Relaxed structures: Ge2BiAsTe5

The amount of Br in Ge2BiAsTe5 was varied, by putting it in place of one Te atom (next to 3 Bi) in cells of 36 and 9 atoms. In each cell the atoms and the lattice relaxed.

Ge2BiAsTe5 (P3m1), relaxed in rev-vdW-DF2 (VASP):
{"group": "P3m1", "cell": {"a": 4.238, "c": 16.98}, "sites": [["As", "1a", 0, 0, 0.8161], ["Bi", "1a", 0, 0, 0.1774], ["Ge", "1b", "1/3", "2/3", 0.6095], ["Ge", "1c", "2/3", "1/3", 0.405], ["Te", "1a", 0, 0, 0.5055], ["Te", "1b", "1/3", "2/3", 0.3038], ["Te", "1b", "1/3", "2/3", 0.905], ["Te", "1c", "2/3", "1/3", 0.0694], ["Te", "1c", "2/3", "1/3", 0.7084]]}

Br substituting for Te (next to 3 Bi) in Ge2BiAsTe5 (P3m1), 5% Br, relaxed in rev-vdW-DF2 (VASP):
{"group": "P3m1", "cell": {"a": 8.488, "c": 16.881}, "sites": [["As", "1c", "2/3", "1/3", 0.8162], ["As", "3d", 0.1664, 0.3327, 0.8205], ["Bi", "1c", "2/3", "1/3", 0.1723], ["Bi", "3d", 0.1685, 0.3371, 0.1801], ["Br", "1a", 0, 0, 0.0682], ["Ge", "1a", 0, 0, 0.4004], ["Ge", "1b", "1/3", "2/3", 0.6087], ["Ge", "3d", 0.3308, 0.1654, 0.6151], ["Ge", "3d", 0.503, 0.0061, 0.4103], ["Te", "1a", 0, 0, 0.7077], ["Te", "1b", "1/3", "2/3", 0.2922], ["Te", "1b", "1/3", "2/3", 0.9084], ["Te", "1c", "2/3", "1/3", 0.503], ["Te", "3d", 0.0034, 0.5017, 0.0668], ["Te", "3d", 0.167, 0.334, 0.5021], ["Te", "3d", 0.3334, 0.1667, 0.9062], ["Te", "3d", 0.3347, 0.1673, 0.3004], ["Te", "3d", 0.5, 0.0001, 0.7062]]}

Br substituting for Te (next to 3 Bi) in Ge2BiAsTe5 (P3m1), 20% Br, relaxed in rev-vdW-DF2 (VASP):
9
Lattice="4.2902 0 0 -2.1451 3.7155 0 0 0 16.9783" pbc="T T T"
Br 2.145 1.238 1.189
Bi 0 0 3.064
Te 0 2.477 4.853
Ge 2.145 1.238 7.02
Te 0 0 8.437
Ge 0 2.477 10.527
Te 2.145 1.238 11.955
As 0 0 14.031
Te 0 2.477 15.326
